Computed properties of Sr4AlNbO8 (C2/m)

Sr4AlNbO8 was derived from Sr4AlTaO8 (C2/m; itself made from Sr2VO4 by substitution) by replacing Ta by Nb.

How was it computed?
The DFT code relaxed the cell in PBE, with the DFT code's soft PAW datasets, plane waves to 420 eV, Gaussian smearing of 0.02 eV. That geometry also served for the hybrid HSE06. A copy was also relaxed with the machine-learned potential PET-MAD-S 1.6 and r2SCAN.

Computing times, on virtual CPUs of a shared Intel Xeon (Granite Rapids) server
Method | k-points | One run
PBE | 7×7×3 | 38 s on 1 CPU
r2SCAN | 7×7×3 | 56 s on 1 CPU
HSE06 | 4×4×2 | 5.6 min on 1 CPU
PET-MAD-S 1.6 | n/a | under 1 s on 1 CPU
One run is the wall time to compute the 14-atom cell from scratch, at fixed geometry with those k-points, plus any analysis of its bands, orbitals and charges, which differs between methods.

Where are the atoms?
The crystal is monoclinic (C2/m). Its primitive cell in extended XYZ format, in Å:
14
Lattice="6.6239 -1.9752 -0.0571 6.6239 1.9752 -0.0571 -2.239 0 7.4946" pbc="T T T"
O 10.222 0 3.032
O 1.919 0 0.553
O 6.624 0 -0.057
O -0.529 0 1.861
O 9.089 0 6.827
O 0.787 0 4.348
O 5.504 0 3.69
O 11.538 0 5.519
Al 0 0 0
Sr 7.877 0 2.188
Sr 4.342 0 1.148
Sr 6.667 0 6.233
Sr 3.132 0 5.193
Nb -1.12 0 3.747

Nb has 6 O at 1.98 to 2.00 Å; Al has 6 O at 1.93 to 2.00 Å.

What is known of its stability?
At 0 K, PBE finds no imaginary vibration at the zone centre.

What does the calculation predict?
Band gap (eV): PBE gives 2.45, HSE06 gives 3.77, r2SCAN gives 2.82
Formation energy (eV/atom): PBE gives −2.910, r2SCAN gives −3.199
Volume per atom (Å³): PBE gives 13.97, PET-MAD-S 1.6 gives 13.66, r2SCAN gives 13.66
Bulk modulus (GPa): PBE gives 121, PET-MAD-S 1.6 gives 129
Harmonic-mean hole mass (m_e): PBE gives 3.05
Shear modulus (GPa): PBE gives 71, PET-MAD-S 1.6 gives 78

In PBE the gap is indirect; the valence edge is mainly O p; the conduction edge is mainly Nb d.